TlSbPBr (R3m)

The starting structure is that of TlBiTe2 (R-3m), with Bi replaced by Sb and Te replaced by equal parts of P and Br in one ordered arrangement.

Method
The geometry is from PBEsol (VASP, 450 eV cutoff) under symmetry constraints. Values from the machine-learned potential PET-OMat-S follow a separate relaxation.

Computing times, on virtual CPUs of a shared server
Method | k-points | One run
PBEsol (VASP) | 11×11×11 | 2.3 min on 1 CPU
PET-OMat-S | n/a | under 1 s on 1 CPU
One run is the wall time to compute the 4-atom cell from scratch, at fixed geometry with those k-points, plus any analysis of its bands, orbitals and charges, which differs between methods.

The density of states is a broadened average over interpolated bands, and can be 20% or more from the value at the Fermi level itself. The formation energy's elemental references include the Br2 molecule and orthorhombic P.

Properties
Formation energy (eV/atom): PBEsol gives −0.288, PET-OMat-S gives −0.324
Volume per atom (Å³): PBEsol gives 27.45, PET-OMat-S gives 29.90
Bulk modulus (GPa): PET-OMat-S gives 25
Density of states at E_F (states/eV per atom): PBEsol gives 0.13
Shear modulus (GPa): PET-OMat-S gives 11
Highest phonon at Γ (cm⁻¹): PET-OMat-S gives 289

It has no band gap in PBEsol.

Stability
At 0 K, local-orbital PBEsol in the program SIESTA finds no imaginary vibration at the zone centre.

Structure
{"space_group": "R3m (No. 160, hexagonal axes)", "abc_angstrom": [3.972, 3.972, 24.101], "angles": [90, 90, 120], "sites": [["P", "3a", 0, 0, 0.7386], ["Br", "3a", 0, 0, 0.2491], ["Sb", "3a", 0, 0, 0.0158], ["Tl", "3a", 0, 0, 0.4965]]}